Magnetic moments of Li3BiFe2O6 (C2/m)

The starting structure is that of Li3SbNi2O6 (C2/m), with Ni replaced by Fe, and Sb replaced by Bi.

Method
VASP relaxed the atoms and the lattice in PBE+U, with PBE PAW potentials (Li_sv, O, Fe_pv, Bi), a 520 eV cutoff, Gaussian smearing of 0.05 eV, U = 5.3 eV on Fe d and 5×5×2 k-points along the computed cell's own vectors. r2SCAN was run once at that geometry, with no U, from the same starting spins. The spins are collinear and spin–orbit coupling is left out, so no moment has an orbital part. An atom's moment is the part within a sphere round it, so the atoms' moments needn't add up to the cell's. In a test, such moments on V to Ni lay typically 0.2 to 0.4 μB from measured ordered moments. In a test, a search of spin orders like the one below ended with antiparallel spins for three in four known antiferromagnets, and with parallel ones for seven in eight ferromagnets.

Computing times, on virtual CPUs of a shared server
Method | k-points | Work | Runs | Total CPU time
PBE+U (VASP) | 5×5×2 | 1 cell of 24 atoms, relaxed | 9 | 2 h
r2SCAN (VASP) | 5×5×2 | 1 cell of 24 atoms, fixed geometry | 1 | 57 min
A total includes any relaxation, mostly from another method's geometry, and further runs for band edges, spin states, other properties or references, whose cells and meshes can differ.

The PBE+U formation energy is against the pure elements, each relaxed by the same method but with no U on Fe. It includes the fitted corrections of Wang et al. (2021) that the Materials Project uses: −0.687 eV for each O and −2.256 eV for each Fe. In a test on known compounds, such values lay typically 0.05 eV per atom from measured enthalpies, and over 0.18 in one case of ten. It doesn't show whether the crystal is stable against other compounds.

Results
Property | Method and value
Net spin moment of the 24-atom cell | PBE+U gives 0.00 μB, r2SCAN gives 0.00 μB
Formation energy | PBE+U gives −1.840 eV/atom
Volume | PBE+U gives 11.07 Å³ per atom

In PBE+U the state given has antiparallel spins that cancel, and a gap at the computed k-points. Its spins started with sizes of 5 μB on Fe. The cell was doubled to hold this order. The crystal was first relaxed from a start with parallel spins, and two other patterns of signs were then tried at that geometry. The lower lay 16 meV per atom of Fe below the first state, so it was relaxed in its turn and is the one given. The first had parallel spins, with a net moment of 20.00 μB for this cell. An order that wasn't tried may lie lower. The relaxation kept the symmetry of the atoms and their starting spins. Any distortions of under 0.02 Å were then averaged out.

Structure
The crystal is monoclinic (C2/m). Its 24-atom cell in extended XYZ format, in Å:
24
Lattice="-5.4291 0 -0.2468 -2.7145 4.8448 -0.1234 -2.1561 0 -10.2008" pbc="T T T"
Li -2.974 1.978 -7.712
Li -5.689 2.866 -7.836
Li -5.689 0 -7.836
Li -4.611 1.978 -2.735
Li -7.325 2.866 -2.859
Li -1.896 0 -2.612
O -1.695 0 -6.269
O -4.253 0 -9.156
O -4.744 1.812 -6.424
O -7.459 3.033 -6.547
O -3.919 3.033 -9.124
O -6.634 1.812 -9.247
O -3.332 0 -1.292
O -5.89 0 -4.179
O -6.381 1.812 -1.447
O -3.666 3.033 -1.324
O -5.555 3.033 -4.147
O -2.841 1.812 -4.023
Fe -5.429 3.241 -0.247
Fe -2.715 1.604 -0.123
Fe -3.793 3.241 -5.224
Fe -6.507 1.604 -5.347
Bi 0 0 0
Bi -3.793 0 -5.224

Spin moments in μB, in the same order of atoms:
PBE+U: 0.00 0.00 0.00 0.00 0.00 0.00 0.00 0.00 0.01 −0.01 0.01 −0.01 0.00 0.00 −0.01 0.01 −0.01 0.01 4.25 −4.25 −4.25 4.25 0.00 0.00
r2SCAN: 0.00 0.00 0.00 0.00 0.00 0.00 0.00 0.00 0.01 −0.01 0.01 −0.01 0.00 0.00 −0.01 0.01 −0.01 0.01 4.06 −4.06 −4.06 4.06 0.00 0.00